Relaxed structures: WMoGeSi3

Biaxial strain was applied to WMoGeSi3 in the (001) plane. Positive strain is tensile. The atoms and the rest of the lattice relaxed, so that the only stress is the imposed one.

WMoGeSi3 (P4mm), relaxed in PBE (GPAW):
{"group": "P4mm", "cell": {"a": 3.254, "c": 15.966}, "sites": [["Ge", "1a", 0, 0, 0.6655], ["Ge", "1b", 0.5, 0.5, 0.9204], ["Mo", "1a", 0, 0, 0.0052], ["Mo", "1b", 0.5, 0.5, 0.2511], ["Si", "1a", 0, 0, 0.1692], ["Si", "1a", 0, 0, 0.3312], ["Si", "1a", 0, 0, 0.832], ["Si", "1b", 0.5, 0.5, 0.0863], ["Si", "1b", 0.5, 0.5, 0.4145], ["Si", "1b", 0.5, 0.5, 0.577], ["W", "1a", 0, 0, 0.4966], ["W", "1b", 0.5, 0.5, 0.7509]]}

WMoGeSi3 (P4mm), relaxed in LDA (VASP):
{"group": "P4mm", "cell": {"a": 3.213, "c": 15.777}, "sites": [["Ge", "1a", 0, 0, 0.6656], ["Ge", "1b", 0.5, 0.5, 0.9203], ["Mo", "1a", 0, 0, 0.005], ["Mo", "1b", 0.5, 0.5, 0.251], ["Si", "1a", 0, 0, 0.1692], ["Si", "1a", 0, 0, 0.3311], ["Si", "1a", 0, 0, 0.8321], ["Si", "1b", 0.5, 0.5, 0.0861], ["Si", "1b", 0.5, 0.5, 0.4147], ["Si", "1b", 0.5, 0.5, 0.5772], ["W", "1a", 0, 0, 0.4968], ["W", "1b", 0.5, 0.5, 0.7508]]}

WMoGeSi3 (P4mm), +1.2% biaxial strain in the (001) plane, relaxed in PBE (GPAW):
{"group": "P4mm", "cell": {"a": 3.293, "c": 15.893}, "sites": [["Ge", "1a", 0, 0, 0.6657], ["Ge", "1b", 0.5, 0.5, 0.9205], ["Mo", "1a", 0, 0, 0.0049], ["Mo", "1b", 0.5, 0.5, 0.251], ["Si", "1a", 0, 0, 0.1692], ["Si", "1a", 0, 0, 0.3312], ["Si", "1a", 0, 0, 0.8319], ["Si", "1b", 0.5, 0.5, 0.0861], ["Si", "1b", 0.5, 0.5, 0.4148], ["Si", "1b", 0.5, 0.5, 0.5772], ["W", "1a", 0, 0, 0.4967], ["W", "1b", 0.5, 0.5, 0.7508]]}

WMoGeSi3 (P4mm), +1.2% biaxial strain in the (001) plane, relaxed in LDA (VASP):
{"group": "P4mm", "cell": {"a": 3.252, "c": 15.704}, "sites": [["Ge", "1a", 0, 0, 0.6659], ["Ge", "1b", 0.5, 0.5, 0.9204], ["Mo", "1a", 0, 0, 0.0047], ["Mo", "1b", 0.5, 0.5, 0.251], ["Si", "1a", 0, 0, 0.1692], ["Si", "1a", 0, 0, 0.3311], ["Si", "1a", 0, 0, 0.832], ["Si", "1b", 0.5, 0.5, 0.0858], ["Si", "1b", 0.5, 0.5, 0.415], ["Si", "1b", 0.5, 0.5, 0.5774], ["W", "1a", 0, 0, 0.4969], ["W", "1b", 0.5, 0.5, 0.7507]]}

WMoGeSi3 (P4mm), +2.4% biaxial strain in the (001) plane, relaxed in PBE (GPAW):
{"group": "P4mm", "cell": {"a": 3.332, "c": 15.829}, "sites": [["Ge", "1a", 0, 0, 0.666], ["Ge", "1b", 0.5, 0.5, 0.9205], ["Mo", "1a", 0, 0, 0.0047], ["Mo", "1b", 0.5, 0.5, 0.251], ["Si", "1a", 0, 0, 0.1692], ["Si", "1a", 0, 0, 0.3312], ["Si", "1a", 0, 0, 0.8319], ["Si", "1b", 0.5, 0.5, 0.0859], ["Si", "1b", 0.5, 0.5, 0.415], ["Si", "1b", 0.5, 0.5, 0.5773], ["W", "1a", 0, 0, 0.4968], ["W", "1b", 0.5, 0.5, 0.7506]]}

WMoGeSi3 (P4mm), +2.4% biaxial strain in the (001) plane, relaxed in LDA (VASP):
{"group": "P4mm", "cell": {"a": 3.29, "c": 15.639}, "sites": [["Ge", "1a", 0, 0, 0.6661], ["Ge", "1b", 0.5, 0.5, 0.9204], ["Mo", "1a", 0, 0, 0.0044], ["Mo", "1b", 0.5, 0.5, 0.2509], ["Si", "1a", 0, 0, 0.1692], ["Si", "1a", 0, 0, 0.3311], ["Si", "1a", 0, 0, 0.832], ["Si", "1b", 0.5, 0.5, 0.0856], ["Si", "1b", 0.5, 0.5, 0.4152], ["Si", "1b", 0.5, 0.5, 0.5775], ["W", "1a", 0, 0, 0.497], ["W", "1b", 0.5, 0.5, 0.7505]]}

WMoGeSi3 (P4mm), +3.6% biaxial strain in the (001) plane, relaxed in PBE (GPAW):
{"group": "P4mm", "cell": {"a": 3.371, "c": 15.773}, "sites": [["Ge", "1a", 0, 0, 0.6662], ["Ge", "1b", 0.5, 0.5, 0.9205], ["Mo", "1a", 0, 0, 0.0044], ["Mo", "1b", 0.5, 0.5, 0.251], ["Si", "1a", 0, 0, 0.1691], ["Si", "1a", 0, 0, 0.3311], ["Si", "1a", 0, 0, 0.8319], ["Si", "1b", 0.5, 0.5, 0.0857], ["Si", "1b", 0.5, 0.5, 0.4152], ["Si", "1b", 0.5, 0.5, 0.5775], ["W", "1a", 0, 0, 0.4969], ["W", "1b", 0.5, 0.5, 0.7505]]}

WMoGeSi3 (P4mm), +3.6% biaxial strain in the (001) plane, relaxed in LDA (VASP):
{"group": "P4mm", "cell": {"a": 3.329, "c": 15.58}, "sites": [["Ge", "1a", 0, 0, 0.6663], ["Ge", "1b", 0.5, 0.5, 0.9204], ["Mo", "1a", 0, 0, 0.0041], ["Mo", "1b", 0.5, 0.5, 0.2509], ["Si", "1a", 0, 0, 0.1692], ["Si", "1a", 0, 0, 0.3311], ["Si", "1a", 0, 0, 0.832], ["Si", "1b", 0.5, 0.5, 0.0855], ["Si", "1b", 0.5, 0.5, 0.4154], ["Si", "1b", 0.5, 0.5, 0.5777], ["W", "1a", 0, 0, 0.4971], ["W", "1b", 0.5, 0.5, 0.7504]]}

WMoGeSi3 (P4mm), +3.6% biaxial strain in the (001) plane, other dimensions held, relaxed in PBE (GPAW):
{"group": "P4mm", "cell": {"a": 3.371, "c": 15.966}, "sites": [["Ge", "1a", 0, 0, 0.6662], ["Ge", "1b", 0.5, 0.5, 0.9207], ["Mo", "1a", 0, 0, 0.0049], ["Mo", "1b", 0.5, 0.5, 0.2512], ["Si", "1a", 0, 0, 0.1694], ["Si", "1a", 0, 0, 0.331], ["Si", "1a", 0, 0, 0.8314], ["Si", "1b", 0.5, 0.5, 0.0858], ["Si", "1b", 0.5, 0.5, 0.4152], ["Si", "1b", 0.5, 0.5, 0.5769], ["W", "1a", 0, 0, 0.4968], ["W", "1b", 0.5, 0.5, 0.7506]]}

WMoGeSi3 (P4mm), +3.6% biaxial strain in the (001) plane, other dimensions held, relaxed in LDA (VASP):
{"group": "P4mm", "cell": {"a": 3.329, "c": 15.777}, "sites": [["Ge", "1a", 0, 0, 0.6663], ["Ge", "1b", 0.5, 0.5, 0.9206], ["Mo", "1a", 0, 0, 0.0045], ["Mo", "1b", 0.5, 0.5, 0.2511], ["Si", "1a", 0, 0, 0.1694], ["Si", "1a", 0, 0, 0.331], ["Si", "1a", 0, 0, 0.8315], ["Si", "1b", 0.5, 0.5, 0.0855], ["Si", "1b", 0.5, 0.5, 0.4154], ["Si", "1b", 0.5, 0.5, 0.5772], ["W", "1a", 0, 0, 0.497], ["W", "1b", 0.5, 0.5, 0.7505]]}
